Monoclinic PtAl5 from first principles

This crystal was built from AgAl5 (P-1) by replacing Ag by Pt.

Method
We optimised the atoms and lattice with plane-wave PBEsol in our DFT code, keeping the symmetry.

Computing times, on virtual CPUs of a shared AMD EPYC server
Method | k-points | One run
PBEsol (our DFT code) | 13×8×6 | 41 s on 1 CPU
v2-sregTM (VASP) | 13×8×6 | not given
r2SCAN (VASP) | 13×8×6 | not given
HSE06 (our DFT code) | 11×7×5 | 1.7 min on 2 CPUs
One run is the wall time to compute the 6-atom cell from scratch, at fixed geometry with those k-points, plus any analysis of its bands, orbitals and charges, which differs between methods.

The plasma energy is the unscreened one, from the bands' slopes on the Fermi surface, which was sampled on a fine grid of its own, and not on the k-mesh. It is not the plasmon's energy, which is shifted by transitions between bands. Among metals that have been measured, Drude fits to optical data mostly come within 10% of such values for simple and noble metals. They are up to about 40% lower for transition metals and their compounds, and lower still for strongly correlated ones. The mean over directions is a root mean square. Spin-orbit coupling can matter with Pt: in tests on metals with 5d elements, it lowered the plasma energy by 5% typically and 17% at most. The resistivity is only the part that phonons cause in a perfect, ordered crystal, by the Boltzmann equation with harmonic phonons and no thermal expansion. In tests, half of 74 compounds measured 1.1 to 2 times r2SCAN's value, or 1.2 to 2.1 times PBEsol's, in part from their defects. A quarter measured more, carbides often several times as much, and a few about a third less than was computed. Spin-orbit coupling is left out, and can matter with Pt: in tests with Ta, W, Re, Ir and Pt, leaving it out put the resistivity 4 to 36% low. The mean over directions is the inverse of the mean conductivity, and is near a polycrystal's value.

Structure
The crystal is monoclinic (C2/m). Its primitive cell in POSCAR format:
PtAl5
1.0
2.9036 0.007 -0.016
-0.0117 4.7572 -0.0308
-1.4093 -2.3684 6.6813
Al Pt
5 1
Direct
0.5 0.5 0
0.1675 0.5025 0.335
0.8325 0.4975 0.665
0.3386 0.0032 0.6773
0.6614 0.9968 0.3227
0 0 0

Properties
Property | PBEsol
Formation energy (eV/atom) | −0.322
Volume per atom (Å³) | 15.33
Resistivity from phonons at 300 K (mean over directions), in μΩ cm | 11.28
Drude plasma energy (mean over directions), in eV | 6.96

It has no band gap in PBEsol. It has none in HSE06 either. The machine-learned potential SevenNet-l3i5 has no result, as it relaxes the crystal to another structure.

Stability
At 0 K, PBEsol finds no imaginary vibration in a supercell of 450 atoms.